Relaxed structures: Ca2Mg4Zn

The outermost plane of Mg on both faces of a (0001) film of Ca2Mg4Zn was replaced by Li, Ag or Cd. The film has 14 atoms in its cell. They relaxed, at the in-plane lattice that an earlier step gave it.

A (0001) film of Ca2Mg4Zn, about 15 Å thick (on the ordered crystal's own axes), relaxed in PBEsol:
14
Lattice="5.2093 0 0 -2.6046 4.5114 0 0 0 26.2574" pbc="T T F"
Mg 0 3.008 6.702
Mg 2.605 1.504 6.966
Ca 0 0 8.288
Zn 2.605 1.504 9.746
Ca 0 3.008 10.288
Mg 0 0 11.628
Mg 2.605 1.504 12.505
Mg 0 3.008 13.752
Mg 0 0 14.629
Ca 2.605 1.504 15.969
Zn 0 3.008 16.511
Ca 0 0 17.969
Mg 0 3.008 19.291
Mg 2.605 1.504 19.555

A (0001) film of Ca2Mg4Zn, about 15 Å thick (on the ordered crystal's own axes), relaxed in r2SCAN:
14
Lattice="5.2093 0 0 -2.6046 4.5114 0 0 0 26.2574" pbc="T T F"
Mg 0 3.008 6.594
Mg 2.605 1.504 6.938
Ca 0 0 8.238
Zn 2.605 1.504 9.734
Ca 0 3.008 10.254
Mg 0 0 11.63
Mg 2.605 1.504 12.506
Mg 0 3.008 13.751
Mg 0 0 14.627
Ca 2.605 1.504 16.004
Zn 0 3.008 16.523
Ca 0 0 18.02
Mg 0 3.008 19.319
Mg 2.605 1.504 19.663

A (0001) film of Ca2Mg4Zn, about 15 Å thick (on the ordered crystal's own axes), with Li for the outermost Mg, relaxed in PBEsol:
14
Lattice="5.2093 0 0 -2.6046 4.5114 0 0 0 25.8521" pbc="T T F"
Li 0 3.008 6.174
Mg 2.605 1.504 6.849
Ca 0 0 8.103
Zn 2.605 1.504 9.588
Ca 0 3.008 10.052
Mg 0 0 11.425
Mg 2.605 1.504 12.33
Mg 0 3.008 13.522
Mg 0 0 14.427
Ca 2.605 1.504 15.8
Zn 0 3.008 16.264
Ca 0 0 17.749
Mg 0 3.008 19.004
Li 2.605 1.504 19.678

A (0001) film of Ca2Mg4Zn, about 15 Å thick (on the ordered crystal's own axes), with Li for the outermost Mg, relaxed in r2SCAN:
14
Lattice="5.2093 0 0 -2.6046 4.5114 0 0 0 25.8521" pbc="T T F"
Li 0 3.008 6.012
Mg 2.605 1.504 6.815
Ca 0 0 8.047
Zn 2.605 1.504 9.568
Ca 0 3.008 10.019
Mg 0 0 11.417
Mg 2.605 1.504 12.318
Mg 0 3.008 13.534
Mg 0 0 14.435
Ca 2.605 1.504 15.833
Zn 0 3.008 16.284
Ca 0 0 17.805
Mg 0 3.008 19.037
Li 2.605 1.504 19.84

A (0001) film of Ca2Mg4Zn, about 15 Å thick (on the ordered crystal's own axes), with Ag for the outermost Mg, relaxed in PBEsol:
14
Lattice="5.2093 0 0 -2.6046 4.5114 0 0 0 25.8521" pbc="T T F"
Mg 2.605 1.504 6.694
Ag 0 3.008 7.05
Ca 0 0 8.041
Zn 2.605 1.504 9.535
Ca 0 3.008 10.105
Mg 0 0 11.429
Mg 2.605 1.504 12.31
Mg 0 3.008 13.542
Mg 0 0 14.423
Ca 2.605 1.504 15.747
Zn 0 3.008 16.317
Ca 0 0 17.811
Ag 2.605 1.504 18.802
Mg 0 3.008 19.158

A (0001) film of Ca2Mg4Zn, about 15 Å thick (on the ordered crystal's own axes), with Ag for the outermost Mg, relaxed in r2SCAN:
14
Lattice="5.2093 0 0 -2.6046 4.5114 0 0 0 25.8521" pbc="T T F"
Mg 2.605 1.504 6.676
Ag 0 3.008 6.943
Ca 0 0 7.997
Zn 2.605 1.504 9.539
Ca 0 3.008 10.056
Mg 0 0 11.422
Mg 2.605 1.504 12.314
Mg 0 3.008 13.538
Mg 0 0 14.43
Ca 2.605 1.504 15.796
Zn 0 3.008 16.313
Ca 0 0 17.855
Ag 2.605 1.504 18.909
Mg 0 3.008 19.176

A (0001) film of Ca2Mg4Zn, about 15 Å thick (on the ordered crystal's own axes), with Cd for the outermost Mg, relaxed in PBEsol:
14
Lattice="5.2093 0 0 -2.6046 4.5114 0 0 0 25.8521" pbc="T T F"
Mg 2.605 1.504 6.674
Cd 0 3.008 6.877
Ca 0 0 8.061
Zn 2.605 1.504 9.503
Ca 0 3.008 10.136
Mg 0 0 11.428
Mg 2.605 1.504 12.276
Mg 0 3.008 13.576
Mg 0 0 14.424
Ca 2.605 1.504 15.716
Zn 0 3.008 16.349
Ca 0 0 17.791
Cd 2.605 1.504 18.975
Mg 0 3.008 19.179

A (0001) film of Ca2Mg4Zn, about 15 Å thick (on the ordered crystal's own axes), with Cd for the outermost Mg, relaxed in r2SCAN:
14
Lattice="5.2093 0 0 -2.6046 4.5114 0 0 0 25.8521" pbc="T T F"
Mg 2.605 1.504 6.629
Cd 0 3.008 6.755
Ca 0 0 8.006
Zn 2.605 1.504 9.488
Ca 0 3.008 10.093
Mg 0 0 11.43
Mg 2.605 1.504 12.284
Mg 0 3.008 13.568
Mg 0 0 14.422
Ca 2.605 1.504 15.759
Zn 0 3.008 16.364
Ca 0 0 17.846
Cd 2.605 1.504 19.097
Mg 0 3.008 19.223
